Computed properties of YS2 (P42/mnm)

This crystal was derived from YO2 (C2/m) by relaxing it anew from the rutile structure, then replacing O by S.

Structure relaxed by r2SCAN in the program VASP. Also run on that structure: TASK (VASP). Relaxed separately: PBEsol (VASP) and the machine-learned potential MACE-MPA-0.

Computing times, on virtual CPUs of a shared Intel Xeon server
Method | k-points | One run
r2SCAN (VASP) | 6×6×9 | 3.1 min on 1 CPU
PBEsol (VASP) | 6×6×9 | 87 s on 1 CPU
TASK (VASP) | 6×6×9 | 2.9 min on 1 CPU
SCAN (VASP) | 6×6×9 | 5.2 min on 1 CPU
MACE-MPA-0 | n/a | under 1 s on 1 CPU
One run is the wall time to compute the 6-atom cell from scratch, at fixed geometry with those k-points, plus any analysis of its bands, orbitals and charges, which differs between methods.

A machine-learned potential finds that this structure, once disturbed, distorts and gains at least 349 meV per atom. The formation energy's elemental references include the S8 molecule. Optical values are for the mean permittivity over polarisations, from direct transitions, broadened by 0.1 eV or more, and lack excitons, local fields and phonons. They have a k-mesh of their own (12×12×20), which can leave them a few per cent off. Free electrons have Gaussian fillings of 0.2 eV here, and an assumed damping of 0.1 eV. In tests on transparent crystals, the index at 589 nm was typically 11% too high in PBEsol and 6% too high in r2SCAN. In tests on known metals, the reflectance of orange or red light was typically 5 points off, but up to 30 in coloured ones such as copper and gold. A good reflector's index mostly follows from the damping, and can be several times off. In tests on known crystals, the index and extinction at 193 nm were typically 0.1 off, and at times 0.6. TASK is a meta-GGA for band gaps, whose exchange depends strongly on the kinetic energy density, with LDA correlation. The density of states is a broadened average over interpolated bands, and can be 20% or more from the value at the Fermi level itself.

The crystal is tetragonal, P42/mnm (No. 136), with a = 6.367 Å, c = 4.064 Å. Its sites are Y 2a (0, 0, 0); S 4f (0.299, 0.299, 0).

At 0 K, PBEsol finds it unstable against strain.

Property | r2SCAN | PBEsol | MACE-MPA-0 | TASK
Formation energy (eV/atom) | −1.551 | −1.317 | −1.314 | n/a
Volume per atom (Å³) | 27.46 | 26.54 | 27.75 | n/a
Reflectance at 589 nm (%) | 3.6 | 4.4 | n/a | 6.2
Refractive index at 589 nm | 1.23 | 1.41 | n/a | 0.92
Extinction coefficient at 193 nm | 0.80 | 1.19 | n/a | 1.08
Density of states at E_F (states/eV per atom) | 1.24 | 1.21 | n/a | 1.27

It has no band gap in r2SCAN, and the states at the Fermi level are mainly S p. The hybrid HSE06 in the program VASP has no result, as it failed a test of convergence.